Crystal record: Mo2Ti3N5 (I4/mmm)

This crystal was built from Hf2Ti3N5 (I4/mmm; itself made from TiN by substitution) by replacing Hf by Mo.

Method
VASP relaxed the cell in r2SCAN, with PBE PAW potentials (N, Ti_sv, Mo_sv), a 520 eV cutoff, Gaussian smearing of 0.1 eV. A copy was also relaxed with PBEsol (VASP) and the machine-learned potential MACE-MPA-0.

Computing times, on virtual CPUs of a shared Intel Xeon server
Method | k-points | One run
r2SCAN (VASP) | 10×10×10 | 3.1 min on 4 CPUs
PBEsol (VASP) | 10×10×10 | 2.4 min on 2 CPUs
LAK (VASP) | 10×10×10 | 3.7 min on 4 CPUs
MACE-MPA-0 | n/a | under 1 s on 1 CPU
One run is the wall time to compute the 10-atom cell from scratch, at fixed geometry with those k-points, plus any analysis of its bands, orbitals and charges, which differs between methods.

A machine-learned potential finds that this structure, once disturbed, distorts and gains at least 47 meV per atom. The density of states is a broadened average over interpolated bands, and can be 20% or more from the value at the Fermi level itself.

Structure
The crystal is tetragonal (I4/mmm). Its primitive cell in extended XYZ format, in Å:
10
Lattice="0 -3.015 0 -3.015 0 0 1.5075 -1.5075 -10.7515" pbc="T T T"
N 0 -3.015 -2.103
N -1.508 -1.508 -4.378
N 0 -3.015 -6.374
N -1.508 -1.508 -8.648
N -1.508 -1.508 0
Ti 0 0 0
Ti 0 -3.015 -4.234
Ti -1.508 -1.508 -6.518
Mo -1.508 -1.508 -2.227
Mo 0 -3.015 -8.525

Stability
At 0 K, MACE-MPA-0 finds it unstable, with imaginary vibration at the zone centre (down to 106i cm⁻¹).

Properties
Property | Method and value
Formation energy (eV/atom) | r2SCAN gives −1.273, PBEsol gives −1.303, MACE-MPA-0 gives −1.168
Volume per atom (Å³) | r2SCAN gives 9.77, PBEsol gives 9.54, MACE-MPA-0 gives 9.75
Bulk modulus (GPa) | MACE-MPA-0 gives 295
Density of states at E_F (states/eV per atom) | r2SCAN gives 0.50, PBEsol gives 0.51

It has no band gap in r2SCAN, and the states at the Fermi level are mainly Mo d and Ti d.